Relaxed structures: AgCuO

In AgCuO at 2.5 GPa, every Cu atom was replaced by Li, Na or Au. Each began in the structure of AgCuO, and the atoms and the lattice relaxed at 2.5 GPa within its symmetry.

AgCuO (Cmme), at 2.5 GPa, relaxed in PBEsol (VASP):
{"group": "Cmme", "cell": {"a": 5.979, "b": 8.014, "c": 3.413}, "sites": [["Ag", "4c", 0, 0, 0], ["Cu", "4f", 0.25, 0.25, 0.5], ["O", "4g", 0, 0.25, 0.8001]]}

AgLiO (Pmmm), at 2.5 GPa, relaxed in PBEsol (VASP):
{"group": "Pmmm", "cell": {"a": 2.876, "b": 2.877, "c": 4.119}, "sites": [["Ag", "1d", 0.5, 0, 0.5], ["Li", "1e", 0, 0.5, 0], ["O", "1b", 0.5, 0, 0]]}

AgNaO (P4/mmm), at 2.5 GPa, relaxed in PBEsol (VASP):
{"group": "P4/mmm", "cell": {"a": 3.302, "c": 4.043}, "sites": [["Ag", "1b", 0, 0, 0.5], ["Na", "1c", 0.5, 0.5, 0], ["O", "1a", 0, 0, 0]]}

AgAuO (Cmme), at 2.5 GPa, relaxed in PBEsol (VASP):
{"group": "Cmme", "cell": {"a": 6.293, "b": 7.702, "c": 4.086}, "sites": [["Ag", "4c", 0, 0, 0], ["Au", "4f", 0.25, 0.25, 0.5], ["O", "4g", 0, 0.25, 0.799]]}
